Relaxed structures: Au3In3Sn2

The outermost plane of In on both faces of a (110) film of Au3In3Sn2 was replaced by Cu, Ag or Sb. The film has 32 atoms in its cell. They relaxed, at the in-plane lattice that an earlier step gave it.

A (110) film of Au3In3Sn2, about 10 Å thick ({110} on the underlying tetragonal axes), relaxed in PBEsol:
32
Lattice="4.744 0 0 0 15.8668 0 0 0 20.137" pbc="T T F"
Au 4.659 6.455 6.225
Au 4.66 9.344 6.159
In 2.286 10.796 6.211
In 2.285 5.023 6.263
In 4.645 2.505 6.382
Sn 4.623 13.411 6.707
Au 2.288 7.91 6.781
Sn 2.27 0.076 6.853
In 4.648 4.767 8.628
Au 4.653 7.943 8.632
In 4.652 11.01 8.584
Sn 4.644 0.004 8.924
In 2.272 2.54 8.901
Sn 2.264 13.401 8.889
Au 2.278 9.549 9.13
Au 2.274 6.337 9.165
Au 4.63 6.337 10.972
Au 4.626 9.549 11.007
Sn 2.26 0.004 11.213
In 4.632 2.54 11.236
Sn 4.64 13.401 11.247
In 2.256 4.767 11.509
Au 2.251 7.943 11.505
In 2.252 11.01 11.553
Sn 4.634 0.076 13.284
Au 4.616 7.91 13.356
Sn 2.282 13.411 13.43
In 2.259 2.505 13.755
In 4.619 5.023 13.874
Au 2.245 6.455 13.912
In 4.618 10.796 13.926
Au 2.244 9.344 13.978

A (110) film of Au3In3Sn2, about 10 Å thick ({110} on the underlying tetragonal axes), with Ag for the outermost In, relaxed in PBEsol:
32
Lattice="4.744 0 0 0 15.8668 0 0 0 20.8227" pbc="T T F"
Ag 2.268 12.072 5.914
Sn 4.64 13.58 5.946
Au 4.64 10.787 6.405
Sn 2.268 15.49 6.384
Au 2.268 9.478 6.988
Ag 4.639 1.125 7.298
In 4.638 3.862 8.085
Au 4.639 8.554 8.106
Ag 2.266 6.894 8.296
Sn 2.267 13.284 8.565
In 2.267 1.506 9.064
In 4.638 11.303 9.15
Sn 4.639 15.131 9.38
Au 2.266 4.2 9.468
Au 4.638 6.285 9.586
Au 2.266 9.249 9.749
Au 4.638 9.249 11.074
Au 2.266 6.285 11.237
Au 4.638 4.2 11.355
Sn 2.265 15.131 11.443
In 2.266 11.303 11.673
In 4.637 1.506 11.758
Sn 4.637 13.284 12.258
Ag 4.638 6.894 12.527
In 2.266 3.862 12.737
Au 2.265 8.554 12.717
Ag 2.265 1.125 13.525
Au 4.637 9.478 13.834
Au 2.264 10.787 14.418
Sn 4.637 15.49 14.438
Ag 4.636 12.072 14.909
Sn 2.264 13.58 14.877

A (110) film of Au3In3Sn2, about 10 Å thick ({110} on the underlying tetragonal axes), with Sb for the outermost In, relaxed in PBEsol:
32
Lattice="4.744 0 0 0 15.8668 0 0 0 20.8227" pbc="T T F"
Au 4.68 6.5 6.729
Au 4.681 9.371 6.713
Sb 2.313 10.731 6.74
Sb 2.309 5.149 6.78
Au 2.306 7.939 6.905
Sn 2.277 15.848 6.909
Sn 4.657 13.45 7.02
Sb 4.656 2.002 7.09
In 0.018 4.673 9.045
In 0.03 11.255 9.121
Sn 2.319 13.602 9.083
In 2.314 2.466 9.211
Au 0.093 7.989 9.258
Au 2.436 9.694 9.343
Sn 4.661 15.846 9.326
Au 2.433 6.285 9.372
Au 4.471 6.285 11.45
Au 4.468 9.694 11.48
Sn 2.244 15.846 11.497
In 4.59 2.466 11.611
Au 2.067 7.989 11.565
In 2.13 11.255 11.701
Sn 4.585 13.602 11.74
In 2.142 4.673 11.778
Sb 2.248 2.002 13.732
Sn 2.247 13.45 13.803
Au 4.598 7.939 13.917
Sn 4.627 15.848 13.914
Sb 4.595 5.149 14.043
Au 2.225 6.5 14.093
Au 2.223 9.371 14.11
Sb 4.592 10.731 14.083

A (110) film of Au3In3Sn2, about 10 Å thick ({110} on the underlying tetragonal axes), with Sb for the outermost In, relaxed in r2SCAN:
32
Lattice="4.744 0 0 0 15.8668 0 0 0 20.8227" pbc="T T F"
Au 2.344 7.892 6.622
Au 4.722 9.318 6.555
Sn 2.235 15.86 6.629
Au 4.715 6.438 6.661
Sb 2.353 10.655 6.676
Sb 2.34 5.13 6.761
Sb 4.624 1.911 6.938
Sn 4.621 13.336 6.919
Sn 2.337 13.807 8.934
In 2.347 2.434 9.137
In 0.039 4.678 9.075
In 0.084 11.327 9.134
Sn 4.713 15.853 9.241
Au 2.45 6.35 9.333
Au 0.102 8.049 9.252
Au 2.475 9.763 9.306
Au 4.454 6.35 11.49
Au 4.429 9.763 11.516
Au 2.058 8.049 11.57
Sn 2.191 15.853 11.582
In 4.557 2.434 11.685
In 2.121 4.678 11.748
In 2.076 11.327 11.689
Sn 4.567 13.807 11.889
Sb 2.28 1.911 13.885
Sn 2.283 13.336 13.904
Sb 4.565 5.13 14.062
Sb 4.551 10.655 14.147
Au 2.189 6.438 14.162
Au 4.56 7.892 14.201
Sn 4.67 15.86 14.194
Au 2.183 9.318 14.268
